Tetragonal Ba2La2O5 from first principles

Ba2La2O5 was built from Ba2Sc2O5 (P4/mmm) by replacing Sc by La.

How was it computed?
Structure relaxed by HSE06 in the program VASP. Also run on that structure: the hybrid DD-PBE0 (VASP). Relaxed separately: r2SCAN (VASP) and the machine-learned potential MACE-MPA-0.

Computing times, on virtual CPUs of a shared Intel Xeon server
Method | k-points | One run
HSE06 (VASP) | 3×3×2 | not given
r2SCAN (VASP) | 6×6×3 | not given
r2SCAN (Quantum ESPRESSO) | 6×6×3 | 8.5 min on 4 CPUs
DD-PBE0 (VASP) | 4×4×2 | not given
MACE-MPA-0 | n/a | under 1 s on 1 CPU
One run is the wall time to compute the 9-atom cell from scratch, at fixed geometry with those k-points, plus any analysis of its bands, orbitals and charges, which differs between methods. One run of DD-PBE0 (VASP) leaves out the run for its permittivity. Semilocal runs correct the energies, forces and stresses of HSE06 (VASP) for a coarse k-mesh, and a single run's time leaves them out.

A machine-learned potential finds that this structure, once disturbed, distorts and gains at least 79 meV per atom. DD-PBE0 is a dielectric-dependent global hybrid on PBE, whose share of exact exchange is 1/ε∞. By the cell's electronic permittivity in PBEsol, 1/ε∞ is 22.4%. The HSE06 k-mesh is coarse, which can put its gap about 0.1 eV off.

Where are the atoms?
The crystal is tetragonal, P4/mmm (No. 123), with a = 4.607 Å, c = 8.670 Å. Its sites are O 1c (1/2, 1/2, 0), 4i (0, 1/2, 0.303); La 2h (1/2, 1/2, 0.260); Ba 1a (0, 0, 0), 1b (0, 0, 1/2). La has 5 O at 2.25 to 2.33 Å.

What does the calculation predict?
Property | Method and value
Band gap (eV) | HSE06 gives 3.29, r2SCAN gives 2.44, DD-PBE0 gives 3.78
Formation energy (eV/atom) | HSE06 gives −2.978, r2SCAN gives −3.158, MACE-MPA-0 gives −3.004
Volume per atom (Å³) | HSE06 gives 20.44, r2SCAN gives 20.45, MACE-MPA-0 gives 20.77
Harmonic-mean electron mass (m_e) | r2SCAN gives 0.447
Highest TO phonon at Γ (cm⁻¹) | MACE-MPA-0 gives 571

In HSE06 the gap is nearly direct; the valence edge is mainly O p. TASK in the program GPAW has no result, as it didn't converge within the allowed steps.

What is known of its stability?
At 0 K, HSE06 finds it unstable against strain.